Relaxed structures: BaHfAs2

In BaHfAs2, a fraction x of the As atoms was replaced by P. Every composition used one cell of 12 atoms with 6 of these sites, and the atoms and the lattice relaxed.

BaHfAs2 (C2/m), relaxed in r2SCAN:
{"group": "C2/m", "cell": {"a": 7.067, "b": 4.081, "c": 7.748, "beta": 107.71}, "sites": [["As", "4i", 0.2324, 0, 0.697], ["Ba", "2a", 0, 0, 0], ["Hf", "2d", 0, 0.5, 0.5]]}

BaHfAs2 (C2/m), relaxed in PBEsol:
{"group": "C2/m", "cell": {"a": 6.959, "b": 4.017, "c": 7.67, "beta": 107.58}, "sites": [["As", "4i", 0.233, 0, 0.6988], ["Ba", "2a", 0, 0, 0], ["Hf", "2d", 0, 0.5, 0.5]]}

BaHfAs2 (C2/m), relaxed in r2SCAN+rVV10:
{"group": "C2/m", "cell": {"a": 7.029, "b": 4.059, "c": 7.722, "beta": 107.67}, "sites": [["As", "4i", 0.2326, 0, 0.6977], ["Ba", "2a", 0, 0, 0], ["Hf", "2d", 0, 0.5, 0.5]]}

BaHfAs2 (C2/m), relaxed in HISS:
{"group": "C2/m", "cell": {"a": 7.071, "b": 4.083, "c": 7.722, "beta": 107.78}, "sites": [["As", "4i", 0.2326, 0, 0.6978], ["Ba", "2a", 0, 0, 0], ["Hf", "2d", 0, 0.5, 0.5]]}

BaHfAs2 (C2/m), relaxed in HSE06:
{"group": "C2/m", "cell": {"a": 7.069, "b": 4.082, "c": 7.732, "beta": 107.75}, "sites": [["As", "4i", 0.2327, 0, 0.6981], ["Ba", "2a", 0, 0, 0], ["Hf", "2d", 0, 0.5, 0.5]]}

Ba3Hf3As5P (Cm), relaxed in PBEsol:
{"group": "Cm", "cell": {"a": 6.926, "b": 11.992, "c": 7.64, "beta": 107.56}, "sites": [["As", "2a", 0.2346, 0, 0.6989], ["As", "4b", 0.2322, 0.3316, 0.6988], ["As", "4b", 0.2666, 0.1665, 0.3], ["Ba", "2a", 0.4964, 0.5, 0.0013], ["Ba", "4b", 0.0028, 0.3353, 0.0021], ["Hf", "2a", 0.0063, 0.5, 0.4976], ["Hf", "4b", 0.4955, 0.3369, 0.4971], ["P", "2a", 0.2686, 0.5, 0.3065]]}

Ba3Hf3As5P (Cm), relaxed in r2SCAN+rVV10:
{"group": "Cm", "cell": {"a": 6.997, "b": 12.121, "c": 7.695, "beta": 107.65}, "sites": [["As", "2a", 0.2337, 0, 0.6977], ["As", "4b", 0.232, 0.3319, 0.6976], ["As", "4b", 0.267, 0.1665, 0.301], ["Ba", "2a", 0.4966, 0.5, 0.0013], ["Ba", "4b", 0.0025, 0.3352, 0.0016], ["Hf", "2a", 0.0058, 0.5, 0.4976], ["Hf", "4b", 0.4959, 0.3366, 0.4975], ["P", "2a", 0.2692, 0.5, 0.308]]}

Ba3Hf3As5P (Cm), relaxed in HISS:
{"group": "Cm", "cell": {"a": 7.038, "b": 12.19, "c": 7.693, "beta": 107.76}, "sites": [["As", "2a", 0.2664, 0.5, 0.3021], ["As", "4b", 0.233, 0.3335, 0.6993], ["As", "4b", 0.2679, 0.1679, 0.3022], ["Ba", "2a", 0.0032, 0, 0.9986], ["Ba", "4b", 0.4977, 0.1649, 0.9985], ["Hf", "2a", 0.4941, 0, 0.5024], ["Hf", "4b", 0.0041, 0.1634, 0.5024], ["P", "2a", 0.2308, 0, 0.6921]]}

Ba3Hf3As5P (Cm), relaxed in HSE06:
{"group": "Cm", "cell": {"a": 7.036, "b": 12.188, "c": 7.702, "beta": 107.74}, "sites": [["As", "2a", 0.2661, 0.5, 0.3018], ["As", "4b", 0.2331, 0.3335, 0.6995], ["As", "4b", 0.2679, 0.1681, 0.3019], ["Ba", "2a", 0.0032, 0, 0.9986], ["Ba", "4b", 0.4976, 0.1649, 0.9983], ["Hf", "2a", 0.4939, 0, 0.5024], ["Hf", "4b", 0.0043, 0.1632, 0.5026], ["P", "2a", 0.231, 0, 0.6925]]}

Ba3Hf3As2P4 (P-1), relaxed in PBEsol:
{"group": "P-1", "cell": {"a": 6.819, "b": 6.826, "c": 7.548, "alpha": 98.69, "beta": 98.61, "gamma": 119.96}, "sites": [["As", "2i", 0.0969, 0.934, 0.2986], ["Ba", "1c", 0, 0.5, 0], ["Ba", "2i", 0.3424, 0.1714, 0.0008], ["Hf", "1f", 0.5, 0, 0.5], ["Hf", "2i", 0.1736, 0.3473, 0.5003], ["P", "2i", 0.2308, 0.7343, 0.6948], ["P", "2i", 0.4365, 0.6034, 0.3052]]}

Ba3Hf3As2P4 (P-1), relaxed in r2SCAN+rVV10:
{"group": "P-1", "cell": {"a": 6.898, "b": 6.902, "c": 7.609, "alpha": 72.42, "beta": 81.34, "gamma": 60.03}, "sites": [["As", "2i", 0.3364, 0.5657, 0.2995], ["Ba", "1a", 0, 0, 0], ["Ba", "2i", 0.3292, 0.3291, 0.0003], ["Hf", "1g", 0, 0.5, 0.5], ["Hf", "2i", 0.3268, 0.8461, 0.5], ["P", "2i", 0.0029, 0.7668, 0.6935], ["P", "2i", 0.3331, 0.1034, 0.6935]]}

Ba3Hf3As2P4 (P-1), relaxed in HISS:
{"group": "P-1", "cell": {"a": 6.935, "b": 6.94, "c": 7.602, "alpha": 72.31, "beta": 81.28, "gamma": 60.03}, "sites": [["As", "2i", 0.3361, 0.5659, 0.299], ["Ba", "1a", 0, 0, 0], ["Ba", "2i", 0.3294, 0.3292, 0.0001], ["Hf", "1g", 0, 0.5, 0.5], ["Hf", "2i", 0.3268, 0.8462, 0.5001], ["P", "2i", 0.0026, 0.7669, 0.6938], ["P", "2i", 0.3331, 0.1032, 0.6937]]}

Ba3Hf3As2P4 (P-1), relaxed in HSE06:
{"group": "P-1", "cell": {"a": 6.933, "b": 6.938, "c": 7.607, "alpha": 72.32, "beta": 81.29, "gamma": 60.03}, "sites": [["As", "2i", 0.3364, 0.5659, 0.2988], ["Ba", "1a", 0, 0, 0], ["Ba", "2i", 0.3293, 0.3292, 0.0002], ["Hf", "1g", 0, 0.5, 0.5], ["Hf", "2i", 0.3265, 0.8468, 0.5001], ["P", "2i", 0.0028, 0.7666, 0.6941], ["P", "2i", 0.3331, 0.1033, 0.6941]]}

Ba3Hf3AsP5 (Cm), relaxed in PBEsol:
{"group": "Cm", "cell": {"a": 6.789, "b": 11.757, "c": 7.521, "beta": 107.49}, "sites": [["As", "2a", 0.2662, 0.5, 0.2985], ["Ba", "2a", 0.004, 0, 0.9985], ["Ba", "4b", 0.4971, 0.1688, 0.998], ["Hf", "2a", 0.4941, 0, 0.5025], ["Hf", "4b", 0.0043, 0.1701, 0.5027], ["P", "2a", 0.2306, 0, 0.6962], ["P", "4b", 0.233, 0.3349, 0.6963], ["P", "4b", 0.2682, 0.1668, 0.3051]]}

Ba3Hf3AsP5 (Cm), relaxed in r2SCAN+rVV10:
{"group": "Cm", "cell": {"a": 6.866, "b": 11.895, "c": 7.583, "beta": 107.58}, "sites": [["As", "2a", 0.2334, 0, 0.7006], ["Ba", "2a", 0.4962, 0.5, 0.0015], ["Ba", "4b", 0.0027, 0.3313, 0.0016], ["Hf", "2a", 0.0054, 0.5, 0.4976], ["Hf", "4b", 0.4961, 0.3301, 0.4977], ["P", "2a", 0.2693, 0.5, 0.305], ["P", "4b", 0.2313, 0.3332, 0.6935], ["P", "4b", 0.2678, 0.1654, 0.3049]]}

Ba3Hf3AsP5 (Cm), relaxed in HISS:
{"group": "Cm", "cell": {"a": 6.905, "b": 11.958, "c": 7.574, "beta": 107.7}, "sites": [["As", "2a", 0.2665, 0.5, 0.299], ["Ba", "2a", 0.0036, 0, 0.9983], ["Ba", "4b", 0.4974, 0.1686, 0.9985], ["Hf", "2a", 0.4945, 0, 0.5024], ["Hf", "4b", 0.0039, 0.1699, 0.5022], ["P", "2a", 0.2309, 0, 0.6955], ["P", "4b", 0.2323, 0.3345, 0.6956], ["P", "4b", 0.2687, 0.1668, 0.3062]]}

Ba3Hf3AsP5 (Cm), relaxed in HSE06:
{"group": "Cm", "cell": {"a": 6.901, "b": 11.954, "c": 7.579, "beta": 107.68}, "sites": [["As", "2a", 0.2664, 0.5, 0.2987], ["Ba", "2a", 0.0036, 0, 0.9983], ["Ba", "4b", 0.4974, 0.1687, 0.9984], ["Hf", "2a", 0.4943, 0, 0.5025], ["Hf", "4b", 0.0041, 0.17, 0.5023], ["P", "2a", 0.2308, 0, 0.6957], ["P", "4b", 0.2325, 0.3346, 0.6958], ["P", "4b", 0.2685, 0.1668, 0.3058]]}

BaHfP2 (C2/m), relaxed in r2SCAN+rVV10:
{"group": "C2/m", "cell": {"a": 6.833, "b": 3.946, "c": 7.555, "beta": 107.56}, "sites": [["Ba", "2a", 0, 0, 0], ["Hf", "2d", 0, 0.5, 0.5], ["P", "4i", 0.2317, 0, 0.6952]]}

BaHfP2 (started in C2/m), relaxed in HISS:
{"group": "R-3m", "cell": {"a": 3.967, "c": 21.564}, "sites": [["Ba", "3a", 0, 0, 0], ["Hf", "3b", 0, 0, 0.5], ["P", "6c", 0, 0, 0.2319]]}
